Relaxed structures: Cu3FeSb2

In Cu3FeSb2, a fraction x of the Fe atoms was replaced by Hf. Every composition used one cell of 12 atoms with 2 of these sites, and the atoms and the lattice relaxed.

Cu3FeSb2 (P4mm), spin-polarized, relaxed in PBE (VASP):
{"group": "P4mm", "cell": {"a": 3.964, "c": 6.295}, "sites": [["Cu", "1a", 0, 0, 0.2634], ["Cu", "2c", 0, 0.5, 0.0037], ["Fe", "1b", 0.5, 0.5, 0.7366], ["Sb", "1a", 0, 0, 0.6899], ["Sb", "1b", 0.5, 0.5, 0.3027]]}

Cu3HfSb2 (P4mm), relaxed in PBE (VASP):
{"group": "P4mm", "cell": {"a": 4.139, "c": 6.484}, "sites": [["Cu", "1b", 0.5, 0.5, 0.2604], ["Cu", "2c", 0, 0.5, 0.0214], ["Hf", "1a", 0, 0, 0.7334], ["Sb", "1a", 0, 0, 0.2758], ["Sb", "1b", 0.5, 0.5, 0.6876]]}
